Relaxed structures from a DFT study of O on P's site in BP (F-43m)

They can include metastable forms and reference structures, such as a clean host or a free molecule. Learned potentials proposed many of the starting structures, and made any amorphous part.

A periodic cell (B27OP26, charge +1), relaxed in r2SCAN with forces of up to 0.24 eV/Å left:
54
Lattice="-6.8043 0 6.8043 0 6.8043 6.8043 -6.8043 6.8043 0" pbc="T T T"
B -2.258 2.275 0.021
B -4.528 4.545 0.02
B -2.258 0.018 2.276
B -4.527 2.277 2.281
B -6.787 4.545 2.275
B -2.265 4.54 2.281
P -3.395 3.409 3.407
P -5.682 5.732 3.371
P -7.877 7.927 3.37
B -6.791 2.273 4.549
B -4.534 4.535 4.543
B -0.02 4.514 4.52
B -11.334 6.818 4.549
B -2.289 6.782 4.52
B -9.073 9.076 4.543
B -9.053 4.555 4.555
B -6.794 6.814 4.558
P -5.679 3.378 5.722
P -7.924 5.684 5.681
P -3.412 5.671 5.668
P -10.231 7.929 5.723
P -5.657 7.95 5.677
P -7.935 10.196 5.668
B -0.196 6.605 6.6
B -2.286 4.517 6.785
B -6.796 4.552 6.817
B -9.057 6.812 6.817
B -4.53 6.813 6.818
B -6.795 9.078 6.818
B -11.41 9.003 6.994
P -7.88 3.376 7.931
P -10.232 5.729 7.93
P -5.659 5.679 7.947
P -7.929 7.949 7.947
P -3.395 7.947 7.941
P -5.66 10.212 7.941
P -10.198 10.213 7.973
P -7.954 12.457 7.956
O -12.276 8.139 8.135
B -11.412 6.988 9.009
B -13.425 9.001 9.009
B -6.794 6.814 9.084
B -9.043 9.094 9.097
B -11.318 11.369 9.097
P -7.934 5.673 10.196
P -5.661 7.947 10.211
P -10.202 7.979 10.208
P -12.432 10.209 10.208
P -7.916 10.225 10.22
P -10.187 12.496 10.22
B -11.318 9.093 11.375
P -7.958 7.963 12.453
P -10.184 10.227 12.489
P -12.447 12.454 12.453

A periodic cell (B27OP26, charge -1), relaxed in r2SCAN with forces of up to 0.22 eV/Å left:
54
Lattice="-6.8043 0 6.8043 0 6.8043 6.8043 -6.8043 6.8043 0" pbc="T T T"
B -4.53 2.273 2.259
B -6.807 4.553 2.27
B -9.056 6.799 2.27
B -4.716 6.994 2.283
B -6.617 8.882 2.286
P -3.393 3.41 3.382
P -5.684 5.699 3.399
P -7.91 7.92 3.398
B -2.248 2.264 4.509
B -9.07 4.537 4.545
B -4.541 4.554 4.509
B -6.816 6.791 4.574
B -4.519 9.089 4.574
P -5.662 3.401 5.647
P -10.206 7.945 5.646
P -7.945 5.662 5.69
P -3.401 5.672 5.654
P -5.668 7.94 5.679
P -7.934 10.207 5.654
B -4.428 2.374 6.678
B -0.103 6.701 6.677
B -9.048 2.262 6.805
B -6.794 4.516 6.805
B -2.265 4.538 6.801
B -11.346 4.561 6.805
B -9.092 6.814 6.806
B -4.528 6.8 6.811
B -6.807 9.079 6.812
P -7.859 3.325 7.939
P -5.663 5.658 7.931
P -10.284 5.752 7.94
P -7.948 7.943 7.932
P -3.386 7.936 7.931
P -10.223 10.188 7.919
P -5.671 10.221 7.932
P -7.916 12.497 7.918
O -12.474 7.939 8.423
B -9.071 4.539 9.051
B -6.805 6.801 9.063
B -9.082 9.082 9.075
B -11.331 11.326 9.075
P -7.942 5.665 10.187
P -5.668 7.939 10.191
P -10.229 7.96 10.202
P -12.454 10.18 10.203
P -7.941 10.216 10.191
P -10.197 12.469 10.19
B -6.794 4.521 11.313
B -9.087 6.813 11.314
B -6.807 9.078 11.331
B -11.332 13.605 11.33
P -7.933 7.934 12.45
P -10.194 10.217 12.495
P -12.478 12.48 12.451

A periodic cell (B27OP26, net moment 1 μB), relaxed in r2SCAN with forces of up to 0.21 eV/Å left:
54
Lattice="-6.8043 0 6.8043 0 6.8043 6.8043 -6.8043 6.8043 0" pbc="T T T"
B -4.53 2.274 2.278
B -2.263 4.539 2.277
B -6.799 4.553 2.271
B -9.055 6.809 2.271
P -3.397 3.408 3.401
P -5.679 5.733 3.361
P -7.876 7.928 3.359
B -4.532 4.538 4.54
B -2.29 6.802 4.519
B -9.07 9.077 4.54
B -6.804 11.318 4.519
B -6.799 2.266 4.559
B -9.058 4.55 4.554
B -11.341 6.809 4.559
B -6.796 6.812 4.552
P -5.674 3.373 5.721
P -7.926 5.681 5.677
P -3.406 5.671 5.666
P -10.234 7.934 5.721
P -5.659 7.949 5.675
P -7.936 10.203 5.666
B -0.152 6.653 6.663
B -9.057 2.267 6.813
B -6.795 4.549 6.816
B -2.29 4.514 6.804
B -11.341 4.551 6.813
B -9.059 6.812 6.815
B -4.528 6.811 6.816
B -6.797 9.08 6.816
B -11.404 9.008 7.002
P -7.881 3.369 7.927
P -10.238 5.727 7.927
P -5.658 5.678 7.946
P -7.929 7.95 7.946
P -3.391 7.945 7.94
P -5.663 10.217 7.94
P -7.953 12.46 7.929
P -10.206 10.205 7.973
O -12.254 8.16 8.153
B -11.411 6.993 9.008
B -13.421 8.999 9.005
B -6.796 6.811 9.085
B -9.045 9.094 9.1
B -11.319 11.366 9.1
P -7.935 5.672 10.201
P -5.663 7.945 10.215
P -10.207 7.972 10.201
P -12.441 10.205 10.202
P -7.914 10.225 10.221
P -10.188 12.497 10.222
B -11.321 9.091 11.37
P -7.954 7.934 12.458
P -10.189 10.223 12.49
P -12.478 12.46 12.459

A periodic cell (B27OP26, net moment 1 μB), relaxed in r2SCAN with forces of up to 0.13 eV/Å left:
54
Lattice="-6.8043 0 6.8043 0 6.8043 6.8043 -6.8043 6.8043 0" pbc="T T T"
B -6.712 6.85 0.223
B -4.762 6.862 2.165
B -4.562 2.279 2.288
B -0.062 2.267 2.314
B -2.303 4.565 2.286
P -3.427 3.422 3.405
P -5.725 5.678 3.401
P -7.965 7.928 3.411
B -2.277 2.292 4.536
B -4.559 4.577 4.529
B -2.293 6.822 4.549
B -4.567 9.077 4.548
B -4.558 0.02 4.566
B -6.822 2.283 4.57
B -0.031 4.569 4.56
B -6.837 6.807 4.563
P -5.684 3.435 5.666
P -7.976 5.679 5.686
P -3.424 5.694 5.672
P -5.702 7.948 5.679
P -10.223 7.967 5.672
P -7.959 10.228 5.677
B -4.418 2.437 6.682
B -6.821 4.552 6.814
B -2.271 4.58 6.814
B -9.11 6.824 6.816
B -4.561 6.819 6.818
B -6.835 9.084 6.82
B -2.295 9.077 6.821
B -4.557 11.33 6.814
P -7.947 3.398 7.924
P -10.272 5.704 7.925
P -5.697 5.687 7.947
P -7.974 7.953 7.946
P -10.217 10.242 7.934
P -3.429 7.946 7.952
P -5.702 10.211 7.952
P -7.954 12.484 7.983
O -12.634 7.602 8.089
B -4.558 4.55 9.079
B -6.831 6.824 9.088
B -2.307 6.806 9.1
B -9.115 9.088 9.08
B -6.849 11.321 9.11
P -7.966 5.692 10.213
P -10.299 7.961 10.152
P -5.696 7.951 10.225
P -12.483 10.203 10.196
P -7.978 10.194 10.23
P -10.243 12.482 10.227
B -9.103 11.344 11.361
P -7.912 7.956 12.543
P -10.232 10.204 12.48
P -12.481 12.508 12.525

A periodic cell (B64OP63, charge +1), relaxed in r2SCAN:
128
Lattice="-9.0723 0 9.0723 0 9.0723 9.0723 -9.0723 9.0723 0" pbc="T T T"
B -4.536 4.537 0.003
B -4.537 2.268 2.267
B -2.245 4.51 2.266
B -4.563 6.826 2.266
P -3.396 3.397 3.396
P -5.676 5.675 3.396
P -7.959 7.997 3.356
P -10.148 10.188 3.356
B -4.537 0.003 4.536
B -6.805 2.268 4.535
B -2.246 2.268 4.51
B -9.069 4.536 4.536
B -4.541 4.532 4.531
B -0.003 4.525 4.524
B -11.337 6.807 4.539
B -6.806 6.827 4.51
B -2.28 6.793 4.52
B -9.074 9.072 4.543
B -4.548 9.069 4.524
P -5.676 3.397 5.675
P -7.943 5.671 5.67
P -3.409 5.663 5.663
P -10.207 7.938 5.674
P -5.677 7.94 5.661
P -12.474 10.201 5.67
P -7.935 10.211 5.672
P -10.204 12.468 5.662
B -4.562 2.269 6.826
B -11.336 4.537 6.808
B -6.806 4.511 6.827
B -2.28 4.522 6.793
B -13.607 6.808 6.808
B -9.07 6.807 6.806
B -4.551 6.793 6.792
B -0.03 6.777 6.776
B -2.295 9.042 6.777
B -11.338 9.075 6.806
B -6.805 9.072 6.801
B -9.073 11.34 6.802
B -4.533 11.341 6.81
B -6.804 13.611 6.81
P -10.206 5.674 7.937
P -5.676 5.661 7.94
P -12.47 7.938 7.938
P -7.936 7.94 7.939
P -3.423 7.929 7.929
P -10.205 10.208 7.94
P -5.672 10.206 7.937
P -12.483 12.468 7.941
P -7.937 12.471 7.938
P -10.215 14.721 7.929
P -7.958 3.357 7.997
P -14.787 10.189 7.996
B -0.212 8.86 8.861
B -2.296 6.776 9.043
B -9.073 4.545 9.071
B -4.548 4.525 9.069
B -11.338 6.807 9.073
B -6.805 6.802 9.071
B -13.601 9.073 9.07
B -9.073 9.072 9.072
B -4.543 9.069 9.071
B -11.342 11.34 9.072
B -6.805 11.339 9.074
B -2.269 11.332 9.077
B -9.075 13.602 9.07
B -6.813 15.877 9.076
B -15.949 11.268 9.253
P -10.148 3.357 10.185
P -12.473 5.672 10.201
P -7.934 5.673 10.21
P -10.205 7.94 10.209
P -5.673 7.935 10.207
P -14.787 7.997 10.185
P -12.473 10.21 10.21
P -7.939 10.204 10.205
P -3.407 10.203 10.204
P -14.742 12.476 10.24
P -10.207 12.471 10.208
P -5.671 12.473 10.206
P -12.485 14.731 10.213
P -7.941 14.739 10.203
P -10.234 16.986 10.216
O -16.814 10.405 10.4
B -9.074 6.802 11.34
B -4.534 6.81 11.342
B -11.343 9.072 11.34
B -6.805 9.073 11.34
B -2.269 9.077 11.333
B -15.947 9.251 11.269
B -17.965 11.27 11.268
B -9.071 11.339 11.34
B -11.334 13.611 11.341
B -6.806 13.609 11.339
B -9.069 15.877 11.331
B -13.589 11.355 11.354
B -15.863 13.629 11.354
P -10.204 5.661 12.467
P -12.484 7.941 12.466
P -7.938 7.936 12.471
P -14.742 10.24 12.475
P -10.207 10.206 12.472
P -5.671 10.206 12.473
P -16.977 12.476 12.475
P -12.461 12.484 12.485
P -7.938 12.474 12.473
P -10.204 14.747 12.477
P -14.732 14.754 12.485
P -12.471 17.012 12.478
B -6.803 6.811 13.611
B -9.073 9.07 13.602
B -11.333 11.341 13.611
B -15.863 11.354 13.627
B -13.601 13.615 13.616
P -10.215 7.929 14.72
P -12.485 10.211 14.732
P -7.94 10.203 14.738
P -10.202 12.476 14.747
P -17.004 14.732 14.732
P -12.47 14.746 14.748
P -14.74 17.013 14.747
P -14.732 12.484 14.755
B -6.811 9.077 15.876
B -9.067 11.331 15.876
P -10.23 10.215 16.986
P -12.471 12.476 17.014
P -14.741 14.746 17.013
P -17.001 16.986 16.983

A periodic cell (B64OP63, charge -1), relaxed in r2SCAN with forces of up to 0.21 eV/Å left:
128
Lattice="-9.0723 0 9.0723 0 9.0723 9.0723 -9.0723 9.0723 0" pbc="T T T"
B -4.527 2.267 2.258
B -6.805 4.545 2.259
B -9.077 6.819 2.269
B -11.328 9.07 2.269
B -6.982 9.249 2.309
B -8.896 11.163 2.313
P -3.388 3.396 3.393
P -5.677 5.684 3.395
P -7.962 7.952 3.422
P -10.194 10.183 3.422
B -4.532 4.539 4.52
B -11.342 6.804 4.54
B -6.812 6.816 4.53
B -11.33 11.334 4.531
B -9.092 9.055 4.575
B -6.785 11.361 4.575
P -5.671 3.403 5.654
P -7.943 5.676 5.658
P -3.402 5.671 5.664
P -10.217 7.927 5.696
P -5.672 7.941 5.667
P -12.468 10.202 5.66
P -7.937 10.206 5.681
P -10.203 12.472 5.668
B -4.531 2.264 6.781
B -11.338 4.534 6.802
B -6.812 4.54 6.783
B -2.267 4.535 6.801
B -13.61 6.807 6.802
B -9.073 6.795 6.813
B -4.537 6.806 6.802
B -11.349 9.071 6.814
B -6.803 9.072 6.81
B -9.072 11.341 6.81
P -7.933 3.387 7.922
P -10.202 5.654 7.945
P -5.674 5.663 7.932
P -12.492 7.944 7.946
P -7.937 7.934 7.942
P -3.394 7.942 7.931
P -14.755 10.213 7.92
P -10.21 10.209 7.943
P -5.665 10.205 7.942
P -12.48 12.471 7.933
P -7.94 12.48 7.943
P -10.203 14.749 7.932
B -6.696 2.376 8.925
B -0.107 8.964 8.924
B -11.314 2.257 9.066
B -13.606 4.54 9.067
B -9.06 4.511 9.067
B -4.539 4.533 9.073
B -15.889 6.834 9.068
B -11.343 6.802 9.067
B -6.803 6.797 9.072
B -2.266 6.807 9.073
B -13.637 9.086 9.068
B -9.074 9.071 9.072
B -4.528 9.071 9.072
B -11.348 11.341 9.074
B -6.802 11.343 9.072
B -9.072 13.618 9.074
P -10.11 3.306 10.206
P -12.474 5.67 10.202
P -7.935 5.655 10.203
P -10.209 7.935 10.203
P -5.665 7.933 10.201
P -14.837 8.033 10.211
P -12.491 10.21 10.206
P -7.938 10.207 10.203
P -3.386 10.203 10.202
P -14.761 12.457 10.193
P -10.211 12.48 10.201
P -5.666 12.478 10.203
P -12.473 14.74 10.198
P -7.941 14.76 10.205
P -10.189 17.029 10.191
O -17.012 10.208 10.767
B -11.299 4.495 11.327
B -13.647 6.843 11.33
B -9.071 6.796 11.332
B -11.349 9.073 11.332
B -6.801 9.069 11.332
B -13.622 11.345 11.342
B -9.076 11.345 11.332
B -15.873 13.597 11.342
B -11.344 13.613 11.339
B -13.603 15.872 11.336
P -10.199 5.655 12.466
P -12.488 7.945 12.467
P -7.937 7.933 12.464
P -14.757 10.23 12.494
P -10.211 10.208 12.465
P -5.665 10.205 12.464
P -16.986 12.462 12.493
P -12.481 12.478 12.469
P -7.94 12.48 12.464
P -14.738 14.737 12.468
P -10.209 14.75 12.468
P -12.468 17.007 12.467
B -11.343 6.801 13.592
B -6.801 6.8 13.598
B -13.62 9.081 13.602
B -9.073 9.073 13.592
B -4.531 9.069 13.598
B -11.345 11.344 13.598
B -6.805 11.341 13.592
B -18.137 13.597 13.602
B -13.608 13.61 13.612
B -9.077 13.613 13.598
P -10.207 7.939 14.728
P -12.48 10.21 14.731
P -7.939 10.207 14.728
P -10.208 12.475 14.733
P -17.006 14.736 14.732
P -12.474 14.742 14.744
P -14.741 17.01 14.733
P -14.73 12.486 14.768
B -9.067 6.8 15.854
B -11.343 9.081 15.855
B -6.802 9.072 15.858
B -13.599 11.342 15.886
B -9.074 11.344 15.858
B -15.875 13.618 15.886
P -10.19 10.202 16.994
P -12.458 12.47 17.017
P -14.747 14.76 17.019
P -17.016 17.025 16.991

A periodic cell (B64OP63, net moment 1 μB), relaxed in r2SCAN with forces of up to 0.11 eV/Å left:
128
Lattice="-9.0723 0 9.0723 0 9.0723 9.0723 -9.0723 9.0723 0" pbc="T T T"
B -2.242 4.508 2.264
B -4.564 6.828 2.266
P -7.956 8.002 3.35
P -10.142 10.189 3.349
P -3.395 3.395 3.396
P -5.676 5.675 3.397
B -4.54 4.531 4.533
B -11.337 6.808 4.537
B -6.807 6.828 4.509
B -2.276 6.797 4.526
B -9.071 9.074 4.541
B -11.315 11.337 4.51
P -5.677 3.395 5.678
P -7.944 5.668 5.67
P -3.408 5.664 5.665
P -10.205 7.939 5.672
P -5.675 7.94 5.661
P -12.476 10.199 5.67
P -7.932 10.212 5.672
P -10.204 12.47 5.661
B -4.563 2.265 6.83
B -11.336 4.536 6.808
B -6.808 4.508 6.831
B -2.275 4.526 6.797
B -13.608 6.808 6.808
B -9.07 6.807 6.807
B -4.546 6.797 6.797
B -0.008 6.78 6.78
B -11.338 9.075 6.807
B -6.803 9.072 6.802
B -2.292 9.065 6.78
B -9.072 11.342 6.802
B -4.531 11.341 6.81
B -6.804 13.614 6.811
P -10.206 5.672 7.939
P -5.674 5.66 7.941
P -12.473 7.939 7.939
P -7.934 7.939 7.941
P -3.413 7.931 7.931
P -10.205 10.21 7.941
P -5.671 10.206 7.939
P -12.483 12.47 7.941
P -7.938 12.474 7.939
P -10.214 14.731 7.931
P -7.957 3.349 8.004
P -14.796 10.189 8.003
B -0.161 8.91 8.912
B -9.071 4.542 9.073
B -11.338 6.807 9.075
B -6.803 6.801 9.073
B -2.293 6.78 9.065
B -13.604 9.074 9.073
B -9.073 9.071 9.072
B -4.538 9.07 9.07
B -11.343 11.342 9.073
B -6.804 11.34 9.073
B -13.619 13.598 9.076
B -9.074 13.608 9.07
B -4.537 13.608 9.07
B -15.942 11.275 9.271
P -10.141 3.349 10.188
P -12.475 5.669 10.2
P -7.933 5.672 10.213
P -10.205 7.939 10.211
P -5.67 7.939 10.206
P -14.795 8.002 10.189
P -12.473 10.212 10.212
P -7.939 10.205 10.205
P -3.397 10.202 10.202
P -14.735 12.482 10.241
P -10.205 12.475 10.206
P -5.669 12.474 10.207
P -12.485 14.73 10.208
P -7.942 14.748 10.203
P -10.225 16.992 10.184
O -16.755 10.464 10.461
B -9.072 6.802 11.343
B -4.531 6.81 11.34
B -11.343 9.073 11.342
B -6.804 9.073 11.34
B -15.94 9.267 11.277
B -17.948 11.277 11.277
B -9.072 11.341 11.34
B -4.533 11.336 11.337
B -11.334 13.614 11.341
B -6.808 13.611 11.337
B -9.078 15.889 11.326
B -11.328 18.14 11.326
B -13.586 11.359 11.358
B -15.858 13.631 11.358
P -10.205 5.66 12.47
P -12.484 7.94 12.47
P -7.938 7.939 12.474
P -14.735 10.242 12.482
P -10.205 10.206 12.474
P -5.669 10.205 12.475
P -16.975 12.482 12.482
P -12.456 12.486 12.488
P -7.938 12.474 12.475
P -14.73 14.76 12.487
P -10.201 14.752 12.472
P -12.465 17.015 12.472
B -6.804 6.81 13.614
B -13.62 9.075 13.598
B -9.074 9.07 13.607
B -4.537 9.069 13.608
B -11.334 11.341 13.614
B -6.808 11.336 13.611
B -15.859 11.359 13.631
B -18.141 13.598 13.598
B -13.6 13.618 13.617
B -9.075 13.608 13.608
P -10.214 7.931 14.731
P -12.486 10.207 14.731
P -7.942 10.202 14.748
P -17.009 14.731 14.731
P -12.468 14.748 14.749
P -14.73 12.487 14.761
P -10.2 12.472 14.752
P -14.745 17.015 14.752
B -9.077 11.326 15.889
B -15.891 18.14 15.889
P -10.224 10.184 16.993
P -12.465 12.472 17.016
P -14.745 14.752 17.017
P -17.033 16.991 16.992
B -11.328 11.326 18.14
B -15.891 15.889 18.14

A periodic cell (B27OP26, charge -1), relaxed in r2SCAN with forces of up to 0.10 eV/Å left:
54
Lattice="-6.8043 0 6.8043 0 6.8043 6.8043 -6.8043 6.8043 0" pbc="T T T"
B -4.533 2.272 2.272
B -6.811 4.562 2.267
B -9.049 6.796 2.268
P -3.397 3.406 3.399
P -5.678 5.736 3.353
P -7.875 7.928 3.351
B -4.536 4.542 4.535
B -6.798 6.81 4.546
B -9.065 9.072 4.535
B -6.807 2.263 4.566
B -9.062 4.546 4.55
B -11.344 6.801 4.566
P -5.67 3.368 5.72
P -7.928 5.679 5.674
P -3.403 5.669 5.665
P -10.238 7.937 5.719
P -5.66 7.947 5.674
P -7.938 10.206 5.665
B -0.123 6.684 6.701
B -9.053 2.26 6.803
B -6.795 4.543 6.813
B -11.348 4.557 6.803
B -9.063 6.812 6.812
B -4.528 6.808 6.814
B -6.8 9.08 6.814
B -9.091 11.321 6.814
B -11.385 9.022 6.988
P -7.882 3.359 7.925
P -10.245 5.727 7.926
P -5.657 5.675 7.947
P -3.387 7.94 7.94
P -7.932 7.951 7.947
P -5.668 10.222 7.939
P -7.934 12.48 7.906
P -10.209 10.2 7.968
O -12.236 8.171 8.185
B -11.411 6.995 9.018
B -13.427 8.995 9.017
B -9.069 4.538 9.072
B -6.799 6.808 9.083
B -9.052 9.095 9.101
B -11.318 11.358 9.1
P -7.938 5.669 10.202
P -5.664 7.943 10.218
P -10.21 7.967 10.2
P -12.447 10.2 10.201
P -7.915 10.223 10.218
P -10.191 12.495 10.219
B -9.093 6.812 11.323
B -13.599 11.32 11.323
B -11.322 9.09 11.367
P -7.937 7.909 12.475
P -10.194 10.22 12.491
P -12.504 12.478 12.476

A periodic cell (B27OP26, charge +1), relaxed in HSE06:
54
Lattice="-6.8043 0 6.8043 0 6.8043 6.8043 -6.8043 6.8043 0" pbc="T T T"
B -2.258 2.274 0.022
B -4.529 4.545 0.022
B -2.255 0.02 2.275
B -4.527 2.277 2.281
B -6.784 4.548 2.275
B -2.264 4.54 2.282
P -3.396 3.408 3.405
P -5.679 5.731 3.374
P -7.878 7.929 3.373
B -6.788 2.273 4.549
B -2.269 2.276 4.544
B -4.529 4.534 4.544
B -0.018 4.512 4.516
B -11.335 6.82 4.55
B -2.291 6.784 4.516
B -9.053 4.554 4.556
B -6.795 6.814 4.557
P -5.679 3.379 5.723
P -7.924 5.683 5.681
P -3.411 5.672 5.667
P -10.229 7.929 5.723
P -5.658 7.95 5.678
P -7.935 10.197 5.667
B -0.209 6.592 6.588
B -2.293 4.51 6.786
B -6.795 4.553 6.818
B -9.055 6.813 6.818
B -4.527 6.814 6.817
B -6.794 9.08 6.817
B -11.411 9.003 6.995
P -7.881 3.378 7.929
P -10.23 5.727 7.929
P -5.657 5.682 7.947
P -3.395 7.948 7.943
P -7.926 7.95 7.947
P -5.66 10.213 7.942
P -10.203 10.208 7.981
P -7.963 12.448 7.955
O -12.276 8.14 8.137
B -11.409 6.989 9.01
B -13.423 9.004 9.01
B -6.795 6.813 9.084
B -9.039 9.095 9.099
B -11.317 11.373 9.099
P -7.935 5.672 10.196
P -5.661 7.946 10.209
P -10.204 7.985 10.207
P -12.427 10.208 10.207
P -7.914 10.228 10.222
P -10.184 12.499 10.222
B -11.318 9.094 11.378
P -7.964 7.966 12.446
P -12.445 12.448 12.446
P -10.184 10.228 12.491

A periodic cell (B27OP26, net moment 1 μB), relaxed in HSE06:
54
Lattice="-6.8043 0 6.8043 0 6.8043 6.8043 -6.8043 6.8043 0" pbc="T T T"
B -4.531 2.273 2.276
B -2.265 4.538 2.275
B -6.802 4.555 2.268
B -9.054 6.805 2.269
P -3.397 3.406 3.401
P -5.681 5.732 3.36
P -7.876 7.926 3.358
B -2.266 2.272 4.539
B -4.533 4.536 4.54
B -2.291 6.801 4.517
B -6.806 11.318 4.518
B -6.801 2.264 4.56
B -9.058 4.549 4.555
B -11.343 6.806 4.561
B -6.795 6.813 4.551
P -5.676 3.371 5.722
P -7.926 5.682 5.677
P -3.406 5.669 5.664
P -10.236 7.931 5.722
P -5.658 7.95 5.676
P -7.938 10.202 5.664
B -0.156 6.649 6.661
B -9.055 2.264 6.81
B -6.794 4.549 6.816
B -2.292 4.511 6.802
B -11.344 4.553 6.81
B -9.059 6.813 6.816
B -4.527 6.809 6.814
B -6.798 9.08 6.814
B -11.4 9.013 7.008
P -7.882 3.367 7.924
P -10.239 5.726 7.924
P -5.657 5.679 7.947
P -3.389 7.943 7.94
P -7.928 7.95 7.947
P -5.664 10.219 7.94
P -7.957 12.455 7.922
P -10.203 10.209 7.978
O -12.239 8.175 8.167
B -11.405 6.999 9.012
B -13.414 9.005 9.009
B -6.797 6.81 9.086
B -9.044 9.094 9.101
B -11.318 11.367 9.101
P -7.938 5.669 10.199
P -5.663 7.944 10.216
P -10.202 7.975 10.206
P -12.439 10.209 10.206
P -7.914 10.224 10.222
P -10.188 12.498 10.223
B -11.32 9.092 11.37
P -7.955 7.927 12.456
P -10.189 10.223 12.492
P -12.486 12.458 12.457

A periodic cell (B27OP26, charge +1), relaxed in DD-RSH-CAM:
54
Lattice="-6.8043 0 6.8043 0 6.8043 6.8043 -6.8043 6.8043 0" pbc="T T T"
B -2.258 2.274 0.022
B -4.529 4.545 0.022
B -2.255 0.02 2.275
B -4.527 2.277 2.282
B -6.784 4.548 2.275
B -2.264 4.54 2.283
P -3.396 3.409 3.405
P -5.68 5.732 3.372
P -7.876 7.928 3.371
B -6.788 2.273 4.55
B -2.269 2.275 4.544
B -4.53 4.534 4.544
B -0.019 4.511 4.516
B -11.335 6.821 4.55
B -2.292 6.783 4.516
B -9.053 4.555 4.556
B -6.794 6.814 4.558
P -5.679 3.378 5.724
P -7.924 5.684 5.681
P -3.411 5.672 5.667
P -10.23 7.929 5.724
P -5.658 7.95 5.677
P -7.935 10.197 5.667
B -0.21 6.591 6.587
B -2.294 4.509 6.785
B -6.795 4.553 6.818
B -9.055 6.813 6.818
B -4.528 6.814 6.818
B -6.794 9.079 6.818
B -11.413 9.001 6.999
P -7.88 3.376 7.929
P -10.231 5.729 7.929
P -5.657 5.682 7.947
P -3.395 7.948 7.943
P -7.926 7.95 7.946
P -5.66 10.213 7.942
P -10.203 10.208 7.981
P -7.963 12.449 7.956
O -12.274 8.142 8.14
B -11.411 6.992 9.009
B -13.42 9.002 9.008
B -6.795 6.813 9.085
B -9.039 9.095 9.1
B -11.317 11.373 9.1
P -7.934 5.672 10.196
P -5.661 7.946 10.209
P -10.204 7.985 10.206
P -12.427 10.207 10.206
P -7.914 10.227 10.221
P -10.185 12.499 10.222
B -11.318 9.094 11.378
P -7.964 7.966 12.447
P -12.445 12.448 12.447
P -10.183 10.228 12.49

A periodic cell (B27OP26, net moment 1 μB), relaxed in DD-RSH-CAM:
54
Lattice="-6.8043 0 6.8043 0 6.8043 6.8043 -6.8043 6.8043 0" pbc="T T T"
B -4.53 2.273 2.277
B -2.265 4.538 2.277
B -6.801 4.556 2.268
B -9.053 6.807 2.269
P -3.397 3.407 3.4
P -5.682 5.737 3.358
P -7.871 7.925 3.357
B -2.267 2.273 4.539
B -4.532 4.536 4.539
B -2.293 6.801 4.516
B -6.805 11.316 4.517
B -6.8 2.264 4.562
B -9.059 4.549 4.554
B -11.343 6.808 4.562
B -6.796 6.812 4.552
P -5.676 3.37 5.726
P -7.927 5.681 5.676
P -3.409 5.668 5.664
P -10.238 7.931 5.726
P -5.659 7.949 5.674
P -7.939 10.2 5.664
B -0.162 6.642 6.652
B -9.054 2.264 6.811
B -6.796 4.549 6.815
B -2.292 4.511 6.803
B -11.344 4.553 6.811
B -9.059 6.811 6.814
B -4.529 6.81 6.815
B -6.798 9.079 6.815
B -11.409 9.004 7.025
P -7.877 3.366 7.924
P -10.241 5.731 7.924
P -5.657 5.677 7.947
P -3.39 7.944 7.94
P -7.931 7.95 7.946
P -5.664 10.218 7.94
P -7.957 12.455 7.922
P -10.204 10.207 7.974
O -12.225 8.19 8.182
B -11.412 7.014 9.004
B -13.399 8.997 9.001
B -6.797 6.811 9.083
B -9.045 9.095 9.102
B -11.317 11.366 9.102
P -7.937 5.67 10.198
P -5.663 7.944 10.215
P -10.204 7.972 10.204
P -12.441 10.208 10.204
P -7.913 10.224 10.222
P -10.188 12.499 10.222
B -11.32 9.092 11.368
P -7.957 7.927 12.454
P -10.19 10.223 12.491
P -12.486 12.455 12.454

A periodic cell (B27OP26, charge -1), relaxed in HSE06:
54
Lattice="-6.8043 0 6.8043 0 6.8043 6.8043 -6.8043 6.8043 0" pbc="T T T"
B -4.528 2.275 2.255
B -6.808 4.556 2.267
B -9.055 6.797 2.268
B -4.732 7.01 2.302
B -6.604 8.872 2.3
P -3.392 3.41 3.382
P -5.689 5.698 3.406
P -7.913 7.916 3.403
B -2.246 2.263 4.508
B -9.069 4.538 4.541
B -4.541 4.556 4.507
B -6.821 6.788 4.579
B -4.516 9.092 4.579
P -5.662 3.403 5.64
P -10.204 7.946 5.641
P -7.948 5.658 5.693
P -3.401 5.673 5.652
P -5.667 7.939 5.68
P -7.934 10.207 5.654
B -4.418 2.385 6.656
B -0.111 6.691 6.656
B -9.047 2.26 6.806
B -6.791 4.514 6.805
B -2.266 4.539 6.798
B -11.347 4.561 6.806
B -9.092 6.816 6.805
B -4.528 6.8 6.811
B -6.807 9.078 6.81
P -7.854 3.321 7.938
P -5.663 5.658 7.932
P -10.284 5.755 7.938
P -7.949 7.944 7.932
P -3.385 7.934 7.931
P -10.224 10.185 7.914
P -5.673 10.222 7.93
P -7.913 12.499 7.913
O -12.472 7.941 8.48
B -9.071 4.536 9.049
B -6.806 6.801 9.061
B -9.085 9.081 9.072
B -11.331 11.325 9.071
P -7.944 5.663 10.184
P -5.666 7.941 10.185
P -10.227 7.963 10.209
P -12.45 10.184 10.21
P -7.941 10.215 10.188
P -10.199 12.469 10.189
B -6.794 4.52 11.312
B -9.087 6.812 11.311
B -4.53 6.803 11.326
B -6.805 9.075 11.326
P -7.936 7.934 12.446
P -12.477 12.476 12.446
P -10.191 10.221 12.497
